Relaxed structures: CaRu2O6

In CaRu2O6, a fraction x of the O atoms was replaced by S. Every composition used one cell of 9 atoms with 6 of these sites, and the atoms and the lattice relaxed.

CaRu2S5O (Cm), relaxed in HSE06:
{"group": "Cm", "cell": {"a": 6.265, "b": 10.774, "c": 4.444, "beta": 91.67}, "sites": [["Ca", "2a", 0.477, 0.5, 0.8404], ["O", "2a", 0.1351, 0.5, 0.6945], ["Ru", "4b", 0.0074, 0.3438, 0.5234], ["S", "2a", 0.2932, 0, 0.3177], ["S", "4b", 0.2234, 0.212, 0.826], ["S", "4b", 0.3165, 0.3093, 0.2243]]}

CaRu2S6 (P-31m), relaxed in r2SCAN:
{"group": "P-31m", "cell": {"a": 6.473, "c": 4.534}, "sites": [["Ca", "1a", 0, 0, 0], ["Ru", "2d", "1/3", "2/3", 0.5], ["S", "6k", 0, 0.3968, 0.2131]]}

CaRu2S6 (P-31m), relaxed in HSE06:
{"group": "P-31m", "cell": {"a": 6.488, "c": 4.419}, "sites": [["Ca", "1a", 0, 0, 0], ["Ru", "2d", "1/3", "2/3", 0.5], ["S", "6k", 0, 0.4015, 0.2029]]}
